Relaxed structures from a DFT study of Na on Al's site in AlP (F-43m)

They can include metastable forms, forms that only their symmetry keeps from distorting, and reference structures, such as a clean host or a free molecule. Many lattices were held, and may come from another functional.

A supercell with the defect (31 Al, 1 Na and 32 P atoms, charge -2), relaxed in r2SCAN:
64
Lattice="0 10.945 0 -10.945 0 0 0 0 10.945" pbc="T T T"
Al -5.472 0.001 -0.001
Al -8.204 2.742 0.037
Al -5.474 5.471 -0.001
Al 0.001 5.474 -0.001
Al -2.746 8.199 0.036
Na -0.016 10.924 0.012
P -4.098 1.369 1.369
P -6.821 4.124 1.368
P -1.369 4.098 1.369
P -9.576 6.847 1.369
P -4.129 6.816 1.368
P -6.847 9.577 1.369
P -9.465 1.481 1.48
P -1.499 9.446 1.499
Al -8.203 0.04 2.74
Al -10.906 2.742 2.74
Al -5.473 2.732 2.73
Al -8.213 5.473 2.73
Al -2.73 5.474 2.73
Al -5.471 8.215 2.73
Al -0.036 8.2 2.746
Al -2.745 10.909 2.746
P -6.82 1.368 4.126
P -1.369 1.369 4.098
P -9.577 4.125 4.126
P -4.103 4.103 4.103
P -6.842 6.842 4.103
P -1.368 6.816 4.129
P -9.576 9.577 4.098
P -4.129 9.577 4.129
Al -5.474 0.001 5.473
Al 0.001 0.001 5.472
Al -8.213 2.733 5.471
Al -2.73 2.732 5.473
Al -5.471 5.474 5.472
Al 0.001 5.471 5.473
Al -8.213 8.215 5.472
Al -2.73 8.215 5.471
P -9.576 1.369 6.847
P -4.126 1.368 6.819
P -6.842 4.103 6.842
P -1.368 4.124 6.821
P -9.577 6.818 6.819
P -4.103 6.842 6.843
P -6.82 9.577 6.82
P -1.368 9.577 6.847
Al -2.741 0.04 8.202
Al -5.471 2.733 8.213
Al -0.036 2.742 8.203
Al -8.213 5.474 8.213
Al -2.73 5.473 8.213
Al -10.906 8.204 8.202
Al -5.472 8.215 8.213
Al -8.202 10.909 8.203
P -1.482 1.482 9.463
P -9.46 9.461 9.461
P -6.847 1.369 9.576
P -9.576 4.098 9.576
P -4.126 4.126 9.577
P -6.819 6.819 9.577
P -1.369 6.847 9.576
P -4.098 9.577 9.576
Al -2.74 2.743 10.906
Al -8.202 8.204 10.906

A supercell with the defect (107 Al, 1 Na and 108 P atoms, charge -2), relaxed in r2SCAN:
216
Lattice="0 16.4175 0 -16.4175 0 0 0 0 16.4175" pbc="T T T"
Al -10.964 -0.001 0.001
Al -5.454 0 0
Al -13.671 2.747 0.042
Al -8.209 2.734 0
Al -10.927 5.491 0.002
Al -5.491 5.491 -0.001
Al -0.001 5.454 0.001
Al -13.684 8.208 0
Al -8.209 8.209 0.001
Al -2.734 8.209 0
Al -10.926 10.926 -0.001
Al -5.49 10.927 0.002
Al 0 10.964 0
Al -8.209 13.683 0
Al -2.746 13.672 0.04
P -9.58 1.367 1.368
P -4.095 1.37 1.369
P -12.276 4.141 1.366
P -6.843 4.106 1.371
P -1.37 4.094 1.37
P -15.05 6.837 1.368
P -4.107 6.843 1.371
P -9.565 6.852 1.374
P -12.311 9.574 1.371
P -6.852 9.566 1.373
P -1.368 9.58 1.368
P -15.048 12.322 1.369
P -9.575 12.311 1.371
P -4.14 12.277 1.365
P -12.323 15.048 1.37
P -6.837 15.05 1.368
P -14.922 1.496 1.498
P -1.492 14.925 1.492
Al -13.67 0.041 2.748
Al -8.209 0 2.734
Al -16.377 2.748 2.748
Al -10.95 2.738 2.739
Al -5.464 2.727 2.727
Al -13.679 5.467 2.739
Al -8.208 5.471 2.738
Al -2.727 5.464 2.727
Al -10.946 8.209 2.738
Al -5.471 8.208 2.738
Al 0 8.209 2.734
Al -8.209 10.946 2.738
Al -13.69 10.954 2.727
Al -2.738 10.951 2.738
Al -10.954 13.69 2.727
Al -5.466 13.68 2.738
Al -0.04 13.672 2.746
Al -2.746 16.378 2.746
P -12.276 1.365 4.142
P -6.843 1.371 4.107
P -1.369 1.37 4.095
P -15.053 4.142 4.142
P -9.575 4.107 4.108
P -4.103 4.103 4.103
P -12.31 6.843 4.108
P -6.84 6.84 4.107
P -1.371 6.843 4.107
P -15.047 9.574 4.107
P -9.577 9.577 4.107
P -4.107 9.575 4.107
P -12.315 12.314 4.103
P -6.842 12.311 4.107
P -1.365 12.277 4.14
P -15.048 15.048 4.095
P -9.575 15.046 4.107
P -4.14 15.053 4.14
Al -10.926 0.001 5.491
Al 0 0 5.454
Al -13.679 2.738 5.468
Al -8.208 2.738 5.472
Al -2.727 2.727 5.464
Al -10.945 5.472 5.473
Al -5.469 5.469 5.469
Al 0.001 5.491 5.491
Al -13.68 8.21 5.472
Al -8.209 8.209 5.472
Al -2.738 8.208 5.471
Al -10.948 10.948 5.469
Al -5.472 10.946 5.472
Al -0.002 10.927 5.49
Al -13.69 13.69 5.464
Al -8.209 13.679 5.471
Al -2.738 13.68 5.466
Al -5.49 16.416 5.49
P -15.05 1.368 6.838
P -4.107 1.371 6.843
P -12.31 4.107 6.844
P -6.84 4.107 6.84
P -1.371 4.106 6.843
P -9.576 6.841 6.842
P -4.107 6.84 6.84
P -12.311 9.577 6.84
P -6.841 9.576 6.841
P -15.047 12.311 6.843
P -9.577 12.31 6.84
P -4.107 12.311 6.842
P -12.311 15.046 6.843
P -1.368 15.05 6.837
P -9.566 1.373 6.853
P -15.044 6.852 6.853
P -1.373 9.566 6.852
P -6.852 15.044 6.852
Al -13.684 0 8.209
Al -8.209 -0.001 8.209
Al -2.734 0 8.209
Al -10.947 2.738 8.21
Al -5.472 2.738 8.208
Al 0 2.734 8.209
Al -13.68 5.471 8.21
Al -8.209 5.472 8.209
Al -2.738 5.471 8.208
Al -10.946 8.208 8.209
Al -5.472 8.209 8.209
Al -0.001 8.209 8.209
Al -13.68 10.946 8.208
Al -8.209 10.945 8.209
Al -2.738 10.946 8.209
Al -10.946 13.679 8.208
Al -5.471 13.679 8.209
Al 0 13.683 8.209
P -12.312 1.37 9.575
P -6.853 1.373 9.566
P -1.368 1.367 9.58
P -15.047 4.106 9.575
P -9.578 4.107 9.578
P -4.108 4.107 9.575
P -12.311 6.839 9.578
P -6.842 6.841 9.576
P -1.374 6.852 9.565
P -15.044 9.565 9.566
P -9.576 9.576 9.576
P -4.107 9.577 9.577
P -12.31 12.31 9.575
P -6.84 12.31 9.577
P -1.371 12.311 9.575
P -15.05 15.049 9.58
P -9.565 15.044 9.565
P -4.107 15.046 9.575
Al -5.491 0.001 10.926
Al -8.21 2.738 10.947
Al -10.949 5.468 10.949
Al -5.473 5.472 10.945
Al -0.002 5.491 10.927
Al -13.68 8.207 10.947
Al -8.209 8.208 10.946
Al -2.738 8.209 10.946
Al -10.945 10.945 10.945
Al -5.469 10.948 10.948
Al 0.001 10.926 10.926
Al -8.208 13.679 10.946
Al -10.927 16.415 10.927
Al -0.001 -0.001 10.964
Al -13.691 2.726 10.955
Al -2.739 2.738 10.95
Al -13.679 13.679 10.95
Al -2.727 13.69 10.954
P -15.049 1.368 12.324
P -9.575 1.37 12.312
P -4.142 1.365 12.276
P -12.315 4.102 12.315
P -6.843 4.107 12.31
P -1.366 4.141 12.276
P -15.047 6.842 12.312
P -9.578 6.839 12.311
P -4.108 6.843 12.31
P -12.31 9.574 12.31
P -6.84 9.577 12.311
P -1.371 9.574 12.311
P -15.053 12.275 12.276
P -9.575 12.31 12.31
P -4.103 12.314 12.315
P -6.843 15.046 12.311
P -1.37 15.048 12.323
P -12.276 15.052 12.276
Al -8.209 0 13.684
Al -2.748 0.041 13.67
Al -10.955 2.726 13.691
Al -5.468 2.738 13.679
Al -0.042 2.747 13.67
Al -13.691 5.463 13.691
Al -8.21 5.471 13.68
Al -2.739 5.467 13.679
Al -10.947 8.207 13.68
Al -5.472 8.21 13.679
Al 0 8.208 13.684
Al -13.679 10.95 13.679
Al -8.208 10.946 13.679
Al -2.727 10.954 13.69
Al -16.377 13.669 13.67
Al -10.95 13.679 13.679
Al -5.464 13.69 13.69
Al -13.671 16.376 13.67
P -1.498 1.496 14.922
P -14.922 14.92 14.922
P -12.324 1.368 15.049
P -6.838 1.368 15.05
P -15.049 4.094 15.049
P -9.575 4.106 15.047
P -12.312 6.842 15.047
P -6.853 6.852 15.044
P -15.05 9.579 15.05
P -9.566 9.565 15.044
P -4.107 9.574 15.047
P -6.843 12.311 15.047
P -1.369 12.322 15.048
P -4.095 15.048 15.048
P -4.142 4.142 15.053
P -1.368 6.837 15.05
P -12.276 12.275 15.053
P -9.58 15.049 15.05
Na -16.412 0.006 16.412
Al -2.748 2.748 16.377
Al -13.67 13.669 16.377

A supercell with the defect (31 Al, 1 Na and 32 P atoms, charge -2), relaxed in HSE06 with r2SCAN's correction to the forces for the k-mesh:
64
Lattice="0 10.9393 0 -10.9393 0 0 0 0 10.9393" pbc="T T T"
Al -8.198 2.742 0.037
Al -2.746 8.194 0.037
Na -0.017 10.922 0.017
P -4.095 1.368 1.368
P -6.817 4.123 1.368
P -1.368 4.095 1.368
P -9.571 6.844 1.368
P -4.128 6.812 1.368
P -6.844 9.572 1.368
P -9.458 1.481 1.481
P -1.499 9.441 1.499
Al -8.197 0.04 2.74
Al -10.899 2.743 2.74
Al -5.469 2.73 2.729
Al -8.209 5.47 2.729
Al -2.729 5.471 2.729
Al -5.469 8.211 2.729
Al -0.037 8.194 2.746
Al -2.746 10.902 2.746
P -6.815 1.368 4.124
P -1.368 1.368 4.095
P -9.572 4.124 4.124
P -4.101 4.1 4.101
P -6.839 6.839 4.101
P -1.368 6.812 4.128
P -9.571 9.571 4.095
P -4.128 9.571 4.128
Al -10.938 0.001 5.469
Al -5.471 0.001 5.471
Al -8.208 2.731 5.468
Al -2.729 2.73 5.469
Al -10.938 5.468 5.471
Al -5.468 5.471 5.468
Al -8.209 8.211 5.469
Al -2.729 8.211 5.469
P -9.571 1.368 6.844
P -4.124 1.368 6.815
P -6.838 4.101 6.838
P -1.368 4.123 6.817
P -9.572 6.815 6.815
P -4.101 6.839 6.839
P -6.817 9.571 6.817
P -1.368 9.572 6.844
Al -2.74 0.04 8.197
Al -5.468 2.731 8.208
Al -0.037 2.742 8.198
Al -8.208 5.471 8.208
Al -2.729 5.47 8.209
Al -10.899 8.199 8.197
Al -5.469 8.211 8.209
Al -8.198 10.902 8.198
P -1.481 1.481 9.458
P -9.458 9.458 9.458
P -6.844 1.368 9.571
P -9.571 4.096 9.571
P -4.124 4.124 9.572
P -6.815 6.815 9.572
P -1.368 6.844 9.571
P -4.095 9.571 9.571
Al -5.469 0.001 10.938
Al -2.74 2.743 10.899
Al -10.938 5.471 10.938
Al -5.471 5.468 10.938
Al -8.197 8.199 10.899

A supercell with the defect (31 Al, 1 Na and 32 P atoms, charge -2), relaxed in PBEsol with r2SCAN's correction to the forces for the k-mesh:
64
Lattice="0 10.9427 0 -10.9427 0 0 0 0 10.9427" pbc="T T T"
Al -8.201 2.742 0.036
Al -5.473 5.469 0
Al -2.748 8.195 0.034
Na -0.022 10.921 0.022
P -4.095 1.37 1.368
P -6.82 4.123 1.368
P -1.368 4.096 1.368
P -9.573 6.847 1.368
P -4.128 6.814 1.367
P -6.847 9.575 1.368
P -9.466 1.476 1.477
P -1.501 9.442 1.501
Al -8.198 0.04 2.742
Al -10.902 2.745 2.742
Al -5.471 2.732 2.729
Al -8.211 5.472 2.729
Al -2.728 5.474 2.728
Al -5.469 8.214 2.728
Al -0.034 8.195 2.748
Al -2.748 10.909 2.748
P -6.817 1.368 4.126
P -1.368 1.37 4.095
P -9.575 4.125 4.126
P -4.101 4.102 4.101
P -6.84 6.842 4.101
P -1.367 6.814 4.128
P -9.573 9.575 4.095
P -4.128 9.576 4.128
Al -10.941 0.001 5.47
Al -5.473 0 5.473
Al -8.211 2.731 5.47
Al -2.729 2.732 5.471
Al -5.47 5.473 5.47
Al 0 5.469 5.473
Al -8.211 8.214 5.471
Al -2.728 8.214 5.469
P -9.574 1.369 6.847
P -4.126 1.368 6.817
P -6.84 4.102 6.84
P -1.368 4.123 6.82
P -9.575 6.817 6.817
P -4.101 6.842 6.84
P -6.82 9.575 6.82
P -1.368 9.575 6.847
Al -2.742 0.04 8.198
Al -5.47 2.731 8.211
Al -0.036 2.742 8.201
Al -8.211 5.473 8.211
Al -2.729 5.472 8.211
Al -10.902 8.201 8.198
Al -5.471 8.214 8.211
Al -8.201 10.906 8.201
P -1.477 1.476 9.466
P -9.466 9.466 9.466
P -6.847 1.369 9.574
P -9.574 4.096 9.574
P -4.126 4.125 9.575
P -6.817 6.817 9.575
P -1.368 6.847 9.573
P -4.095 9.575 9.573
Al -5.47 0.001 10.941
Al -2.742 2.745 10.902
Al -10.941 5.473 10.941
Al -8.198 8.201 10.902
